PdPt5AlIn (Immm)

This crystal was derived from Pd3In (Pm-3m) by making a 1 + 1 superlattice of In and Al (111) planes, then replacing 83.3% of the Pd by Pt in an ordered pattern.

Method
The geometry is from r2SCAN (our DFT code, 500 eV cutoff) under symmetry constraints. Values from the hybrid HSE06 (our DFT code), the machine-learned potential SevenNet-0 and SCAN+rVV10 (VASP) follow a separate relaxation.

Computing times, on virtual CPUs of a shared AMD EPYC server
Method | k-points | One run
r2SCAN (our DFT code) | 8×8×8 | 90 s on 1 CPU
r2SCAN+D3(BJ) (our DFT code) | 8×8×8 | 59 s on 1 CPU
SCAN+rVV10 (VASP) | 8×8×8 | not given
HSE06 (our DFT code) | 7×7×7 | 38 s on 8 CPUs
SevenNet-0 | n/a | under 1 s on 1 CPU
PBEsol+DMFT (w2dynamics) | 8×8×8 | not given
One run is the wall time to compute the 8-atom cell from scratch, at fixed geometry with those k-points, plus any analysis of its bands, orbitals and charges, which differs between methods. DMFT's k-points and times are for primitive cells, which can have fewer atoms, and one run covers its bands and all the iterations of its loop.

HSE06 tends to make a metal's bands too wide and its moments too large, so a GGA is often nearer to measurement. SCAN+rVV10 is the meta-GGA SCAN with nonlocal correlation for dispersion forces. The density of states is a broadened average over interpolated bands, and can be 20% or more from the value at the Fermi level itself.

Structure
The crystal is orthorhombic (Immm). Its primitive cell in fractional coordinates:
a, b, c = 5.573, 5.587, 5.587 Å; α, β, γ = 119.75°, 60.09°, 119.91°
Pt 0.5 0.5 0
Pt 0 0 0.5
Pt 0.5 0 0
Pt 0 0.5 0
Pt 0.5 0 0.5
Pd 0 0.5 0.5
Al 0 0 0
In 0.5 0.5 0.5

Properties
Property | r2SCAN | HSE06 | SevenNet-0 | SCAN+rVV10
Formation energy (eV/atom) | −0.554 | −0.657 | −0.538 | −0.615
Volume per atom (Å³) | 15.43 | 15.33 | 15.90 | 14.88
Bulk modulus (GPa) | 222 | 222 | 208 | n/a
Density of states within 0.4 eV of E_F (states/eV per atom) | 0.65 | 0.54 | n/a | 0.57
Shear modulus (GPa) | 76 | 76 | 48 | n/a
Debye temperature from elasticity (K) | 289 | 289 | 233 | n/a

It has no band gap in r2SCAN, and the states at the Fermi level are mainly Pt d. It has none in HSE06 either. Dynamical mean-field theory (PBEsol+DMFT in w2dynamics; U = 5.1 eV and J = 0.7 eV on Pd d) describes the paramagnet at 600 K. Such results depend on U and J. The paramagnet is a Fermi liquid. It has a mass enhancement of 1.0 and no large unscreened d moment.

Stability
At 0 K, PBEsol in our DFT code finds no imaginary vibration at the zone centre. Its r2SCAN energy of mixing from Pd6AlIn and Pt6AlIn in the Fm-3m structure is −5 meV/atom.